Magnetic moments of V4FeSi (P4/mcc)

The starting structure is that of Nb4FeSi (P4/mcc), with Nb replaced by V.

VASP relaxed the atoms and the lattice in PBE, with PBE PAW potentials (Si, V_pv, Fe_pv), a 520 eV cutoff, Gaussian smearing of 0.1 eV and 5×5×6 k-points along the computed cell's own vectors. The spins are collinear and spin–orbit coupling is left out, so no moment has an orbital part. An atom's moment is the part within a sphere round it, so the atoms' moments needn't add up to the cell's.

Computing times, on virtual CPUs of a shared server
Method | k-points | Work | Runs | Total CPU time
PBE (VASP) | 5×5×6 | 1 cell of 12 atoms, relaxed | 7 | 4.8 h
A total includes any relaxation, mostly from another method's geometry, and further runs for band edges, spin states, other properties or references, whose cells and meshes can differ.

The PBE formation energy is against the pure elements, each relaxed by the same method, and has no fitted corrections. In a test on known compounds, such values lay typically 0.05 eV per atom from measured enthalpies, and over 0.18 in one case of ten. It doesn't show whether the crystal is stable against other compounds.

Net spin moment of the 12-atom cell: PBE gives 0.00 μB
Formation energy: PBE gives −0.209 eV/atom
Volume: PBE gives 13.16 Å³ per atom

In PBE the state given has no atom with a moment of 0.1 μB or more, and no gap or one of under 0.1 eV. Its spins started with sizes of 2.5 μB on V and 3 μB on Fe. The crystal was first relaxed from a start with parallel spins, and two other patterns of signs were then tried at that geometry. Both ended with much the same moments as the first. An order that wasn't tried may lie lower. The relaxation kept the symmetry of the atoms and their starting spins. Any distortions of under 0.02 Å were then averaged out.

The crystal is tetragonal, P4/mcc (No. 124), with a = 5.734 Å, c = 4.803 Å. These and the sites are of the conventional cell, and the computed one has 12 atoms.

Element | Site | Position | Spin moment in PBE (μB)
Si | 2c | 1/2, 1/2, 1/4 | 0.00
V | 8m | 0.1479, 0.3336, 0 | 0.00
Fe | 2a | 0, 0, 1/4 | 0.00